Relaxed structures: Al5As4Sb

One point defect at a time was put into Al5As4Sb: Al vacancy (site 2 of 3); As vacancy (site 2 of 2); Sb interstitial. The perfect cell has 30 atoms. Its lattice was held, and the atoms relaxed.

A neutral Al vacancy (site 2 of 3) in Al5As4Sb (I-4m2), 30-atom cell, relaxed in PBEsol (VASP):
29
Lattice="4.0908 4.0908 0 4.0908 -8.1816 0 2.0454 2.0454 -14.4125" pbc="T T T"
Al 4.043 0.024 -14.333
Al 8.23 -0.024 -14.333
Al 4.091 4.091 -14.251
As 6.136 0 -13.025
As 6.126 -4.191 -12.869
As 6.147 4.191 -12.869
Al 6.145 -2.064 -11.64
Al 6.128 2.064 -11.64
As 8.286 -2.039 -10.423
As 3.986 2.039 -10.423
As 4.091 -2.045 -10.217
Al 4.091 4.091 -9.059
Al 4.112 -4.162 -8.955
Al 4.07 0.071 -8.955
Sb 6.162 -4.087 -7.253
Sb 2.019 -0.004 -7.253
Sb 6.136 0 -7.247
Al 6.131 -2.046 -5.575
Al 2.045 2.045 -5.576
Al 6.142 2.046 -5.575
As 4.085 -6.131 -4.166
As 4.091 -2.045 -4.164
As 4.096 2.04 -4.166
Al 4.09 -4.088 -2.733
Al 4.092 -0.003 -2.733
Al 4.091 4.091 -2.735
As 6.132 -4.111 -1.337
As 2.05 0.021 -1.337
As 6.136 0 -1.334

A neutral As vacancy (site 2 of 2) in Al5As4Sb (I-4m2), 30-atom cell, relaxed in PBEsol (VASP):
29
Lattice="4.0908 4.0908 0 4.0908 -8.1816 0 2.0454 2.0454 -14.4125" pbc="T T T"
Al 3.946 -0.114 -14.143
Al 4.236 4.205 -14.143
As 6.115 -4.071 -13.015
As 6.157 -0.02 -13.015
Al 1.924 1.892 -11.902
Al 6.257 2.199 -11.902
Al 6.136 -2.045 -11.577
As 4.091 2.045 -10.515
As 8.219 -2.082 -10.262
As 4.054 -2.009 -10.262
Al 4.091 -4.091 -8.877
Al 4.112 0.077 -8.934
Al 4.069 4.014 -8.934
Sb 2.045 0 -7.266
Sb 6.146 -4.094 -7.235
Sb 6.127 0.003 -7.235
Al 6.136 -2.045 -5.574
Al 2.045 2.044 -5.577
Al 6.137 2.047 -5.577
As 4.095 -6.141 -4.15
As 4.087 -2.041 -4.15
As 4.091 2.045 -4.127
Al 4.091 -4.091 -2.742
Al 4.032 -0.019 -2.691
Al 4.15 4.11 -2.691
As 6.166 -4.126 -1.355
As 6.106 0.035 -1.355
As 2.045 0 -1.124
Al 6.136 -2.045 -0.041

A neutral Sb interstitial in Al5As4Sb (I-4m2), 30-atom cell, relaxed in PBEsol (VASP):
31
Lattice="4.0908 4.0908 0 4.0908 -8.1816 0 2.0454 2.0454 -14.4125" pbc="T T T"
Al 4.118 0.001 -14.364
Al 8.192 -0.023 -14.347
Al 4.102 4.034 -14.323
As 6.138 -4.14 -12.967
As 6.144 -0.038 -12.984
As 6.173 4.061 -12.991
Al 6.152 -2.084 -11.615
Al 2.037 1.989 -11.593
Al 6.177 2.015 -11.636
As 4.13 2 -10.275
As 4.105 -2.15 -10.227
As 8.172 -2.171 -10.213
Al 4.134 -4.211 -8.853
Al 4.073 -0.068 -8.91
Al 4 3.946 -8.762
Sb 2.044 0.753 -7.444
Sb 6.126 -0.234 -7.264
Sb 6.07 -4.032 -7.049
Al 4.623 2.193 -6.679
Sb 3.212 -1.823 -6.419
Al 6.196 -2.019 -5.329
Al 6.098 -6.028 -5.215
As 4.196 2.059 -4.163
As 4.074 -6.149 -3.943
As 4.221 -2.077 -3.922
Al 4.104 0.048 -2.731
Al 4.095 4.019 -2.68
Al 4.1 -4.121 -2.58
As 6.17 -4.141 -1.266
As 2.068 -0.013 -1.342
As 6.112 -0.003 -1.295
